Relaxed structures: HfTi4C5

In HfTi4C5, one Hf atom in 4 was replaced by Zr or W. All runs used one cell of 40 atoms, in which the atoms and the lattice relaxed.

HfTi4C5 (R-3m), relaxed in r2SCAN+SOC:
{"group": "R-3m", "cell": {"a": 3.111, "c": 37.984}, "sites": [["C", "3a", 0, 0, 0], ["C", "6c", 0, 0, 0.2028], ["C", "6c", 0, 0, 0.3986], ["Hf", "3b", 0, 0, 0.5], ["Ti", "6c", 0, 0, 0.0979], ["Ti", "6c", 0, 0, 0.3007]]}

HfTi4C5 (R-3m), relaxed in HSE06:
{"group": "R-3m", "cell": {"a": 3.098, "c": 37.846}, "sites": [["C", "3a", 0, 0, 0], ["C", "6c", 0, 0, 0.2031], ["C", "6c", 0, 0, 0.3984], ["Hf", "3b", 0, 0, 0.5], ["Ti", "6c", 0, 0, 0.0977], ["Ti", "6c", 0, 0, 0.3008]]}

HfTi4C5 (R-3m), relaxed in HISS:
{"group": "R-3m", "cell": {"a": 3.09, "c": 37.741}, "sites": [["C", "3a", 0, 0, 0], ["C", "6c", 0, 0, 0.2031], ["C", "6c", 0, 0, 0.3984], ["Hf", "3b", 0, 0, 0.5], ["Ti", "6c", 0, 0, 0.0977], ["Ti", "6c", 0, 0, 0.3008]]}

Zr substituting for Hf in HfTi4C5 (R-3m), 1 in 4, relaxed in r2SCAN:
{"group": "R-3m", "cell": {"a": 6.229, "c": 38.025}, "sites": [["C", "3b", 0, 0, 0.5], ["C", "6c", 0, 0, 0.1015], ["C", "6c", 0, 0, 0.2972], ["C", "9d", 0, 0.5, 0.5], ["C", "18h", 0.0002, 0.5001, 0.8985], ["C", "18h", 0.002, 0.501, 0.2969], ["Hf", "9e", 0, 0.5, 0], ["Ti", "6c", 0, 0, 0.1993], ["Ti", "6c", 0, 0, 0.4024], ["Ti", "18h", 0.0001, 0.5, 0.8008], ["Ti", "18h", 0.0002, 0.5001, 0.4023], ["Zr", "3a", 0, 0, 0]]}

Zr substituting for Hf in HfTi4C5 (R-3m), 1 in 4, relaxed in PBEsol:
{"group": "R-3m", "cell": {"a": 6.18, "c": 37.71}, "sites": [["C", "3b", 0, 0, 0.5], ["C", "6c", 0, 0, 0.1016], ["C", "6c", 0, 0, 0.297], ["C", "9d", 0, 0.5, 0.5], ["C", "18h", 0.0002, 0.5001, 0.8984], ["C", "18h", 0.0018, 0.5009, 0.2967], ["Hf", "9e", 0, 0.5, 0], ["Ti", "6c", 0, 0, 0.1992], ["Ti", "6c", 0, 0, 0.4025], ["Ti", "18h", 0.0001, 0.5, 0.8008], ["Ti", "18h", 0.0002, 0.5001, 0.4024], ["Zr", "3a", 0, 0, 0]]}

Zr substituting for Hf in HfTi4C5 (R-3m), 1 in 4, relaxed in r2SCAN+SOC:
{"group": "R-3m", "cell": {"a": 6.228, "c": 38.018}, "sites": [["C", "3a", 0, 0, 0], ["C", "6c", 0, 0, 0.2028], ["C", "6c", 0, 0, 0.3985], ["C", "9e", 0, 0.5, 0], ["C", "18h", 0.0002, 0.5001, 0.3985], ["C", "18h", 0.0021, 0.501, 0.7969], ["Hf", "9d", 0, 0.5, 0.5], ["Ti", "6c", 0, 0, 0.0976], ["Ti", "6c", 0, 0, 0.3007], ["Ti", "18h", 0.0001, 0.5, 0.3008], ["Ti", "18h", 0.0003, 0.5001, 0.9023], ["Zr", "3b", 0, 0, 0.5]]}

Zr substituting for Hf in HfTi4C5 (R-3m), 1 in 4, relaxed in HSE06:
{"group": "R-3m", "cell": {"a": 6.201, "c": 37.869}, "sites": [["C", "3a", 0, 0, 0], ["C", "6c", 0, 0, 0.2031], ["C", "6c", 0, 0, 0.3984], ["C", "9e", 0, 0.5, 0], ["C", "18h", 0.0001, 0.5001, 0.3984], ["C", "18h", 0.0013, 0.5007, 0.7967], ["Hf", "9d", 0, 0.5, 0.5], ["Ti", "6c", 0, 0, 0.0976], ["Ti", "6c", 0, 0, 0.3008], ["Ti", "18h", 0.0001, 0.5, 0.3008], ["Ti", "18h", 0.0002, 0.5001, 0.9023], ["Zr", "3b", 0, 0, 0.5]]}

Zr substituting for Hf in HfTi4C5 (R-3m), 1 in 4, relaxed in HISS:
{"group": "R-3m", "cell": {"a": 6.184, "c": 37.767}, "sites": [["C", "3b", 0, 0, 0.5], ["C", "6c", 0, 0, 0.1016], ["C", "6c", 0, 0, 0.2969], ["C", "9d", 0, 0.5, 0.5], ["C", "18h", 0.0002, 0.5001, 0.8984], ["C", "18h", 0.0014, 0.5007, 0.2967], ["Hf", "9e", 0, 0.5, 0], ["Ti", "6c", 0, 0, 0.1992], ["Ti", "6c", 0, 0, 0.4024], ["Ti", "18h", 0.0001, 0.5, 0.8008], ["Ti", "18h", 0.0002, 0.5001, 0.4024], ["Zr", "3a", 0, 0, 0]]}

W substituting for Hf in HfTi4C5 (R-3m), 1 in 4, relaxed in r2SCAN:
{"group": "R-3m", "cell": {"a": 6.202, "c": 37.798}, "sites": [["C", "3a", 0, 0, 0], ["C", "6c", 0, 0, 0.2025], ["C", "6c", 0, 0, 0.3991], ["C", "9e", 0, 0.5, 0], ["C", "18h", 0.0008, 0.5004, 0.6009], ["C", "18h", 0.0093, 0.5046, 0.2015], ["Hf", "9d", 0, 0.5, 0.5], ["Ti", "6c", 0, 0, 0.0982], ["Ti", "6c", 0, 0, 0.3007], ["Ti", "18h", 0.0003, 0.5001, 0.6993], ["Ti", "18h", 0.0007, 0.5004, 0.098], ["W", "3b", 0, 0, 0.5]]}

W substituting for Hf in HfTi4C5 (R-3m), 1 in 4, relaxed in PBEsol:
{"group": "R-3m", "cell": {"a": 6.155, "c": 37.507}, "sites": [["C", "3b", 0, 0, 0.5], ["C", "6c", 0, 0, 0.101], ["C", "6c", 0, 0, 0.2973], ["C", "9d", 0, 0.5, 0.5], ["C", "18h", 0.0007, 0.5004, 0.101], ["C", "18h", 0.0089, 0.5045, 0.7018], ["Hf", "9e", 0, 0.5, 0], ["Ti", "6c", 0, 0, 0.1993], ["Ti", "6c", 0, 0, 0.4017], ["Ti", "18h", 0.0003, 0.5002, 0.1993], ["Ti", "18h", 0.0007, 0.5003, 0.5979], ["W", "3a", 0, 0, 0]]}

W substituting for Hf in HfTi4C5 (R-3m), 1 in 4, relaxed in r2SCAN+SOC:
{"group": "R-3m", "cell": {"a": 6.2, "c": 37.795}, "sites": [["C", "3a", 0, 0, 0], ["C", "6c", 0, 0, 0.2025], ["C", "6c", 0, 0, 0.3991], ["C", "9e", 0, 0.5, 0], ["C", "18h", 0.0008, 0.5004, 0.6009], ["C", "18h", 0.0092, 0.5046, 0.2015], ["Hf", "9d", 0, 0.5, 0.5], ["Ti", "6c", 0, 0, 0.0983], ["Ti", "6c", 0, 0, 0.3006], ["Ti", "18h", 0.0002, 0.5001, 0.6993], ["Ti", "18h", 0.0007, 0.5003, 0.098], ["W", "3b", 0, 0, 0.5]]}

W substituting for Hf in HfTi4C5 (R-3m), 1 in 4, relaxed in HSE06:
{"group": "R-3m", "cell": {"a": 6.174, "c": 37.621}, "sites": [["C", "3b", 0, 0, 0.5], ["C", "6c", 0, 0, 0.101], ["C", "6c", 0, 0, 0.2972], ["C", "9d", 0, 0.5, 0.5], ["C", "18h", 0.0009, 0.5005, 0.101], ["C", "18h", 0.0097, 0.5049, 0.7017], ["Hf", "9e", 0, 0.5, 0], ["Ti", "6c", 0, 0, 0.1993], ["Ti", "6c", 0, 0, 0.4018], ["Ti", "18h", 0.0003, 0.5001, 0.1993], ["Ti", "18h", 0.0007, 0.5004, 0.5979], ["W", "3a", 0, 0, 0]]}

W substituting for Hf in HfTi4C5 (R-3m), 1 in 4, relaxed in HISS:
{"group": "R-3m", "cell": {"a": 6.155, "c": 37.512}, "sites": [["C", "3a", 0, 0, 0], ["C", "6c", 0, 0, 0.2029], ["C", "6c", 0, 0, 0.399], ["C", "9e", 0, 0.5, 0], ["C", "18h", 0.0011, 0.5005, 0.6009], ["C", "18h", 0.0101, 0.505, 0.2017], ["Hf", "9d", 0, 0.5, 0.5], ["Ti", "6c", 0, 0, 0.0982], ["Ti", "6c", 0, 0, 0.3007], ["Ti", "18h", 0.0003, 0.5001, 0.6993], ["Ti", "18h", 0.0007, 0.5004, 0.0979], ["W", "3b", 0, 0, 0.5]]}
